Relaxed structures: Li2ZnSiSe2Te2

In Li2ZnSiSe2Te2, a fraction x of the Se atoms was replaced by S. Every composition used one cell of 8 atoms with 2 of these sites, and the atoms and the lattice relaxed.

Li2ZnSiSe2Te2 (C2), relaxed in WC (GPAW):
{"group": "C2", "cell": {"a": 13.4, "b": 5.73, "c": 5.651, "beta": 113.14}, "sites": [["Li", "4c", 0.2486, 0.9869, 0.2981], ["Se", "4c", 0.1103, 0.2442, 0.363], ["Si", "2b", 0, 0.0248, 0.5], ["Te", "4c", 0.1266, 0.768, 0.8541], ["Zn", "2a", 0, 0.4994, 0]]}

Li2ZnSiSe2Te2 (C2), relaxed in SOGGA (VASP):
{"group": "C2", "cell": {"a": 13.294, "b": 5.71, "c": 5.626, "beta": 113.18}, "sites": [["Li", "4c", 0.2486, 0.9861, 0.2993], ["Se", "4c", 0.111, 0.2443, 0.363], ["Si", "2b", 0, 0.0253, 0.5], ["Te", "4c", 0.1279, 0.7682, 0.8546], ["Zn", "2a", 0, 0.4998, 0]]}

Li2ZnSiSe2Te2 (C2), relaxed in r2SCAN (GPAW):
{"group": "C2", "cell": {"a": 13.518, "b": 5.771, "c": 5.696, "beta": 113.66}, "sites": [["Li", "4c", 0.2492, 0.9932, 0.2954], ["Se", "4c", 0.1101, 0.2418, 0.3685], ["Si", "2b", 0, 0.0229, 0.5], ["Te", "4c", 0.1248, 0.7677, 0.8561], ["Zn", "2a", 0, 0.494, 0]]}

Li2ZnSiSeSTe2 (P1), relaxed in WC (GPAW):
8
Lattice="6.6041 -2.8759 0.2666 6.5732 2.806 0.2954 -2.3696 0.0393 5.0114" pbc="T T T"
Zn 6.614 -0.067 0.32
Te 4.576 1.494 0.95
Li 2.471 -0.017 1.693
S 7.143 -1.483 2.143
Si 5.464 -2.682 2.752
Se 3.646 -1.458 3.409
Li 8.224 -0.174 3.852
Te 6.293 1.531 4.656

Li2ZnSiSeSTe2 (P1), relaxed in SOGGA (VASP):
8
Lattice="6.5514 -2.8668 0.2576 6.5205 2.7966 0.2864 -2.3564 0.0394 4.9864" pbc="T T T"
Zn 6.561 -0.066 0.312
Te 4.523 1.49 0.936
Li 2.444 -0.021 1.687
S 7.092 -1.478 2.124
Si 5.418 -2.669 2.73
Se 3.604 -1.454 3.384
Li 8.159 -0.177 3.814
Te 6.253 1.526 4.627

Li2ZnSiSeSTe2 (P1), relaxed in r2SCAN (GPAW):
8
Lattice="6.6626 -2.891 0.2425 6.635 2.8289 0.2679 -2.4125 0.0348 5.0465" pbc="T T T"
Zn 6.669 -0.094 0.295
Te 4.644 1.509 0.928
Li 2.512 0.015 1.67
S 7.187 -1.506 2.152
Si 5.502 -2.707 2.747
Se 3.68 -1.479 3.386
Li 8.269 -0.136 3.856
Te 6.297 1.538 4.659

Li2ZnSiSeSTe2 (P1), relaxed in HSE06 (VASP):
8
Lattice="6.6336 -2.8955 0.217 6.604 2.8286 0.2423 -2.4222 0.0354 5.0722" pbc="T T T"
Zn 6.638 -0.101 0.267
Te 4.609 1.519 0.917
Li 2.495 0.015 1.66
S 7.15 -1.519 2.148
Si 5.471 -2.711 2.735
Se 3.648 -1.492 3.365
Li 8.213 -0.139 3.843
Te 6.262 1.55 4.645

Li2ZnSiS2Te2 (C2), relaxed in WC (GPAW):
{"group": "C2", "cell": {"a": 12.985, "b": 5.647, "c": 5.406, "beta": 112.37}, "sites": [["Li", "4c", 0.2472, 0.9843, 0.33], ["S", "4c", 0.1052, 0.2438, 0.3598], ["Si", "2b", 0, 0.0366, 0.5], ["Te", "4c", 0.1315, 0.7698, 0.8559], ["Zn", "2a", 0, 0.4897, 0]]}

Li2ZnSiS2Te2 (C2), relaxed in SOGGA (VASP):
{"group": "C2", "cell": {"a": 12.883, "b": 5.63, "c": 5.372, "beta": 112.4}, "sites": [["Li", "4c", 0.2471, 0.9838, 0.3318], ["S", "4c", 0.1059, 0.2439, 0.3601], ["Si", "2b", 0, 0.0373, 0.5], ["Te", "4c", 0.1327, 0.7699, 0.8567], ["Zn", "2a", 0, 0.4897, 0]]}
